Tetragonal KBa4P3O from first principles

KBa4P3O was derived from KBa4Sb3O (I4/mcm) by replacing Sb by P.

How was it computed?
The DFT code relaxed the cell in PBE, with the DFT code's soft PAW datasets, plane waves to 420 eV, Gaussian smearing of 0.02 eV. That geometry also served for the hybrid HSEsol. A copy was also relaxed with the machine-learned potential SevenNet-0 and r2SCAN+D3(BJ)-ATM.

Computing times, on virtual CPUs of a shared Intel Xeon (Granite Rapids) server
Method | k-points | One run
PBE | 3×3×3 | 61 s on 1 CPU
r2SCAN+D3(BJ)-ATM | 3×3×3 | 97 s on 1 CPU
HSEsol | 2×2×2 | 5.1 min on 2 CPUs
SevenNet-0 | n/a | under 1 s on 1 CPU
One run is the wall time to compute the 18-atom cell from scratch, at fixed geometry with those k-points, plus any analysis of its bands, orbitals and charges, which differs between methods.

The HSEsol k-mesh misses a band edge, which was reached by a step of 0.13 eV along the PBE bands. The formation energy's elemental references include orthorhombic P. In PBE, the conduction edge lies off the points of symmetry and was only roughly located, which at times puts the electron mass 10% or more off.

What does the calculation predict?
Property | PBE | HSEsol | SevenNet-0 | r2SCAN+D3(BJ)-ATM
Band gap (eV) | 1.28 | 1.92 | n/a | 1.56
Formation energy (eV/atom) | −1.314 | n/a | −1.288 | n/a
Volume per atom (Å³) | 29.96 | n/a | 30.29 | 29.12
Bulk modulus (GPa) | 30 | n/a | 28 | 35
Harmonic-mean electron mass (m_e) | 0.781 | n/a | n/a | n/a
Harmonic-mean hole mass (m_e) | 0.83 | n/a | n/a | n/a
Shear modulus (GPa) | 18 | n/a | 13 | 21
Debye temperature from elasticity (K) | 219 | n/a | 188 | 234

In PBE the gap is indirect; the valence edge is mainly P p.

What is known of its stability?
At 0 K, PBE finds no imaginary vibration at the zone centre.

Where are the atoms?
{"space_group": "I4/mcm (No. 140)", "abc_angstrom": [8.262, 8.262, 15.8], "angles": [90, 90, 90], "sites": [["O", "4b", 0, 0.5, 0.25], ["K", "4c", 0, 0, 0], ["P", "8h", 0.4018, 0.0982, 0], ["P", "4a", 0, 0, 0.25], ["Ba", "16l", 0.1676, 0.3324, 0.1492]]}